Relaxed structures: La2LuYO6

One point defect at a time was put into La2LuYO6: O vacancy (next to 1 La, 2 Lu and 1 Y); La vacancy (site 1 of 2); La interstitial. The perfect cell has 30 atoms. Its lattice was held, and the atoms relaxed.

A neutral O vacancy (next to 1 La, 2 Lu and 1 Y) in La2LuYO6 (Pm), 30-atom cell, relaxed in PBEsol:
29
Lattice="5.8272 -3.7461 -0.0319 -0.0351 3.7461 6.5855 -5.8272 -7.4922 0.0319" pbc="T T T"
O -0.159 -5.689 0.239
O -0.097 -1.897 0.234
O -0.143 -9.28 0.259
Y 1.415 -7.509 1.126
Y 1.455 -3.722 1.144
Y -4.429 -7.49 1.174
O -2.106 -3.754 1.204
O 3.749 -3.745 1.196
O -3.678 -5.65 2.111
O 2.105 -5.625 2.077
Lu -1.504 -1.895 2.14
Lu 4.334 -1.86 2.144
O 2.163 -1.832 2.076
Lu -1.507 -5.613 2.157
O 0.119 -3.725 3.047
O 0.074 -7.52 3.076
O 0.112 0.017 3.125
La 1.377 -5.616 4.24
La -4.432 -5.625 4.294
O -1.972 -5.616 4.302
O -1.987 -1.881 4.28
La 1.387 -1.87 4.252
O 3.838 -1.871 4.281
O 1.951 -3.753 5.539
O -3.87 -3.731 5.609
La -1.463 -3.738 5.626
La -1.451 -0.012 5.599
O 1.963 -0.007 5.562
La 4.382 0 5.579

A neutral La vacancy (site 1 of 2) in La2LuYO6 (Pm), 30-atom cell, spin-polarized, relaxed in PBEsol:
29
Lattice="5.8272 -3.7461 -0.0319 -0.0351 3.7461 6.5855 -5.8272 -7.4922 0.0319" pbc="T T T"
O 0.11 -9.219 0.355
O -0.081 -5.735 0.353
O -0.016 -1.903 0.412
Y -4.435 -7.561 1.107
Y 1.504 -7.432 1.129
O 3.643 -3.992 1.072
O -2.137 -7.591 1.18
Y 1.369 -3.784 1.168
O -2.026 -3.818 1.291
Lu 4.33 -2.111 1.929
O 2.189 -1.962 2.035
Lu -1.489 -5.799 2.148
O -3.817 -5.655 2.18
O 2.204 -5.55 2.182
Lu -1.37 -1.941 2.267
O 0.016 -0.185 2.875
O 0.215 -7.135 2.998
O 0.168 -3.588 3.216
O -2.276 -5.496 4.127
O 4.144 -1.986 4.051
La -4.761 -5.414 4.317
La 1.686 -1.74 4.254
La 1.403 -5.513 4.397
O -1.995 -1.884 4.404
La -1.477 -3.837 5.54
O 1.2 0.121 5.545
O -3.885 -3.712 5.575
O 2.071 -3.587 5.574
La -1.34 0.009 5.651

A neutral La interstitial in La2LuYO6 (Pm), 30-atom cell, relaxed in PBEsol:
31
Lattice="5.8272 -3.7461 -0.0319 -0.0351 3.7461 6.5855 -5.8272 -7.4922 0.0319" pbc="T T T"
O -0.138 -5.86 0.251
O -0.016 -9.26 0.375
O 0.014 -1.708 0.46
O 3.626 -3.531 0.912
O -2.037 -3.683 1.128
Y 1.362 -7.614 1.184
Y 1.291 -3.494 1.245
Y -4.315 -7.507 1.298
O -2.097 -7.54 1.326
O 2.154 -5.529 1.94
Lu -1.459 -1.672 2.069
O -3.648 -5.618 2.193
Lu -1.442 -5.596 2.179
Lu 4.352 -1.924 2.205
O 2.164 -1.839 2.399
O -0.089 0.037 2.911
O 0.184 -7.413 3.096
O 0.035 -4.092 3.053
La 1.595 -5.592 4.142
La 0.748 -2.053 4.125
O -1.789 -2.048 4.211
La -4.454 -5.678 4.313
O -2.05 -5.73 4.371
O 4.362 -1.819 4.403
La -0.811 -7.282 5.481
O 1.965 -3.756 5.452
La -1.259 -0.176 5.545
O 1.229 -0.071 5.547
La -1.54 -3.865 5.729
O -3.972 -3.764 5.659
La 2.762 -1.69 6.233
